Relaxed structures: Sc4Ir2Zn

In Sc4Ir2Zn, every Zn atom was replaced by Mg or Tl. Each began in the structure of Sc4Ir2Zn, and the atoms and the lattice relaxed within its symmetry.

Sc4Ir2Zn (R-3m), relaxed in r2SCAN (VASP):
{"group": "R-3m", "cell": {"a": 4.586, "c": 21.979}, "sites": [["Ir", "6c", 0, 0, 0.2531], ["Sc", "6c", 0, 0, 0.1295], ["Sc", "6c", 0, 0, 0.3809], ["Zn", "3a", 0, 0, 0]]}

Sc4Ir2Zn (R-3m), relaxed in PBEsol (VASP):
{"group": "R-3m", "cell": {"a": 4.542, "c": 21.826}, "sites": [["Ir", "6c", 0, 0, 0.2534], ["Sc", "6c", 0, 0, 0.1295], ["Sc", "6c", 0, 0, 0.3811], ["Zn", "3a", 0, 0, 0]]}

Sc4Ir2Zn (R-3m), relaxed in N12 (VASP):
{"group": "R-3m", "cell": {"a": 4.548, "c": 21.666}, "sites": [["Ir", "6c", 0, 0, 0.255], ["Sc", "6c", 0, 0, 0.1307], ["Sc", "6c", 0, 0, 0.3828], ["Zn", "3a", 0, 0, 0]]}

Sc4Ir2Mg (R-3m), relaxed in N12 (VASP):
{"group": "R-3m", "cell": {"a": 4.624, "c": 21.724}, "sites": [["Ir", "6c", 0, 0, 0.2557], ["Mg", "3a", 0, 0, 0], ["Sc", "6c", 0, 0, 0.1331], ["Sc", "6c", 0, 0, 0.3862]]}

Sc4Ir2Tl (R-3m), relaxed in PBEsol (VASP):
{"group": "R-3m", "cell": {"a": 4.632, "c": 22.239}, "sites": [["Ir", "6c", 0, 0, 0.252], ["Sc", "6c", 0, 0, 0.1328], ["Sc", "6c", 0, 0, 0.3877], ["Tl", "3a", 0, 0, 0]]}

Sc4Ir2Tl (R-3m), relaxed in N12 (VASP):
{"group": "R-3m", "cell": {"a": 4.646, "c": 21.991}, "sites": [["Ir", "6c", 0, 0, 0.254], ["Sc", "6c", 0, 0, 0.1341], ["Sc", "6c", 0, 0, 0.3904], ["Tl", "3a", 0, 0, 0]]}

Sc4Ir2Mg (R-3m), held on the lattice of Sc4Ir2Zn, relaxed in r2SCAN (VASP):
{"group": "R-3m", "cell": {"a": 4.586, "c": 21.98}, "sites": [["Ir", "6c", 0, 0, 0.2539], ["Mg", "3a", 0, 0, 0], ["Sc", "6c", 0, 0, 0.1318], ["Sc", "6c", 0, 0, 0.3847]]}

Sc4Ir2Mg (R-3m), held on the lattice of Sc4Ir2Zn, relaxed in PBEsol (VASP):
{"group": "R-3m", "cell": {"a": 4.542, "c": 21.825}, "sites": [["Ir", "6c", 0, 0, 0.2541], ["Mg", "3a", 0, 0, 0], ["Sc", "6c", 0, 0, 0.1318], ["Sc", "6c", 0, 0, 0.385]]}

Sc4Ir2Mg (R-3m), held on the lattice of Sc4Ir2Zn, relaxed in N12 (VASP):
{"group": "R-3m", "cell": {"a": 4.548, "c": 21.666}, "sites": [["Ir", "6c", 0, 0, 0.2555], ["Mg", "3a", 0, 0, 0], ["Sc", "6c", 0, 0, 0.1327], ["Sc", "6c", 0, 0, 0.3864]]}
